Orthorhombic BaCu2S3 from first principles

This crystal was modelled from BaFe2S3 (Cmcm) by replacing Fe by Cu.

The geometry is from PBEsol (VASP, 500 eV cutoff) under symmetry constraints. Values from the machine-learned potential PET-OMat-S follow a separate relaxation.

Computing times, on virtual CPUs of a shared server
Method | k-points | One run
PBEsol (VASP) | 5×5×6 | 4.2 min on 2 CPUs
PET-OMat-S | n/a | under 1 s on 1 CPU
One run is the wall time to compute the 12-atom cell from scratch, at fixed geometry with those k-points, plus any analysis of its bands, orbitals and charges, which differs between methods.

The density of states is a broadened average over interpolated bands, and can be 20% or more from the value at the Fermi level itself. The formation energy's elemental references include the S8 molecule.

Orthorhombic, Cmcm (No. 63), with a = 8.559 Å, b = 10.189 Å, c = 5.477 Å
S 8g (0.299, 0.1252, 1/4), 4c (0, 0.1256, 3/4)
Cu 8e (0.156, 0, 0)
Ba 4c (0, 0.3268, 1/4)

Method | Formation energy (eV/atom) | Volume per atom (Å³) | Bulk modulus (GPa) | Density of states within 0.4 eV of E_F (states/eV per atom)
PBEsol | −0.822 | 19.90 | n/a | 0.66
PET-OMat-S | −0.783 | 20.96 | 43 | n/a

It has no band gap in PBEsol, and the states at the Fermi level are mainly S p and Cu d.

At 0 K, PET-OMat-S finds no imaginary vibration at the zone centre.